Relaxed structures: HfZrMoRh

In HfZrMoRh, every Rh atom was replaced by Co, Ni or Ir. Each began in the structure of HfZrMoRh, and the atoms and the lattice relaxed within its symmetry.

HfZrMoRh (P4mm), relaxed in MS-B86bl (VASP):
{"group": "P4mm", "cell": {"a": 3.283, "c": 6.578}, "sites": [["Hf", "1a", 0, 0, 0.0004], ["Mo", "1b", 0.5, 0.5, 0.2474], ["Rh", "1b", 0.5, 0.5, 0.7537], ["Zr", "1a", 0, 0, 0.4983]]}

HfZrMoCo (P4mm), spin-polarized, relaxed in PBEsol (our DFT code):
{"group": "P4mm", "cell": {"a": 3.22, "c": 6.396}, "sites": [["Co", "1b", 0.5, 0.5, 0.7522], ["Hf", "1a", 0, 0, 0.9911], ["Mo", "1b", 0.5, 0.5, 0.2486], ["Zr", "1a", 0, 0, 0.5079]]}

HfZrMoCo (P4mm), spin-polarized, relaxed in MS-B86bl (VASP):
{"group": "P4mm", "cell": {"a": 3.252, "c": 6.479}, "sites": [["Co", "1b", 0.5, 0.5, 0.7535], ["Hf", "1a", 0, 0, 0.9942], ["Mo", "1b", 0.5, 0.5, 0.247], ["Zr", "1a", 0, 0, 0.5051]]}

HfZrMoNi (P4mm), relaxed in PBEsol (our DFT code):
{"group": "P4mm", "cell": {"a": 3.261, "c": 6.318}, "sites": [["Hf", "1a", 0, 0, 0.9969], ["Mo", "1b", 0.5, 0.5, 0.2482], ["Ni", "1b", 0.5, 0.5, 0.7528], ["Zr", "1a", 0, 0, 0.5017]]}

HfZrMoNi (P4mm), relaxed in MS-B86bl (VASP):
{"group": "P4mm", "cell": {"a": 3.281, "c": 6.364}, "sites": [["Hf", "1a", 0, 0, 0.9977], ["Mo", "1b", 0.5, 0.5, 0.2466], ["Ni", "1b", 0.5, 0.5, 0.754], ["Zr", "1a", 0, 0, 0.5014]]}

HfZrMoNi (P4mm), relaxed in HSE06 (our DFT code):
{"group": "P4mm", "cell": {"a": 3.287, "c": 6.403}, "sites": [["Hf", "1a", 0, 0, 0.9997], ["Mo", "1b", 0.5, 0.5, 0.2491], ["Ni", "1b", 0.5, 0.5, 0.7522], ["Zr", "1a", 0, 0, 0.4987]]}

HfZrMoIr (P4mm), relaxed in PBEsol (our DFT code):
{"group": "P4mm", "cell": {"a": 3.273, "c": 6.53}, "sites": [["Hf", "1a", 0, 0, 0.9996], ["Ir", "1b", 0.5, 0.5, 0.7522], ["Mo", "1b", 0.5, 0.5, 0.2487], ["Zr", "1a", 0, 0, 0.4992]]}

HfZrMoIr (P4mm), relaxed in MS-B86bl (VASP):
{"group": "P4mm", "cell": {"a": 3.288, "c": 6.562}, "sites": [["Hf", "1a", 0, 0, 0.9991], ["Ir", "1b", 0.5, 0.5, 0.7534], ["Mo", "1b", 0.5, 0.5, 0.2473], ["Zr", "1a", 0, 0, 0.4999]]}

HfZrMoIr (P4mm), relaxed in HSE06 (our DFT code):
{"group": "P4mm", "cell": {"a": 3.284, "c": 6.598}, "sites": [["Hf", "1a", 0, 0, 0.0015], ["Ir", "1b", 0.5, 0.5, 0.7516], ["Mo", "1b", 0.5, 0.5, 0.2494], ["Zr", "1a", 0, 0, 0.4971]]}

HfZrMoCo (P4mm), held on the lattice of HfZrMoRh, spin-polarized, relaxed in r2SCAN (our DFT code):
{"group": "P4mm", "cell": {"a": 3.29, "c": 6.595}, "sites": [["Co", "1b", 0.5, 0.5, 0.7529], ["Hf", "1a", 0, 0, 0.995], ["Mo", "1b", 0.5, 0.5, 0.2479], ["Zr", "1a", 0, 0, 0.504]]}

HfZrMoCo (P4mm), held on the lattice of HfZrMoRh, spin-polarized, relaxed in PBEsol (our DFT code):
{"group": "P4mm", "cell": {"a": 3.265, "c": 6.531}, "sites": [["Co", "1b", 0.5, 0.5, 0.7525], ["Hf", "1a", 0, 0, 0.9927], ["Mo", "1b", 0.5, 0.5, 0.2482], ["Zr", "1a", 0, 0, 0.5062]]}

HfZrMoCo (P4mm), held on the lattice of HfZrMoRh, spin-polarized, relaxed in MS-B86bl (VASP):
{"group": "P4mm", "cell": {"a": 3.283, "c": 6.578}, "sites": [["Co", "1b", 0.5, 0.5, 0.754], ["Hf", "1a", 0, 0, 0.995], ["Mo", "1b", 0.5, 0.5, 0.2466], ["Zr", "1a", 0, 0, 0.5041]]}
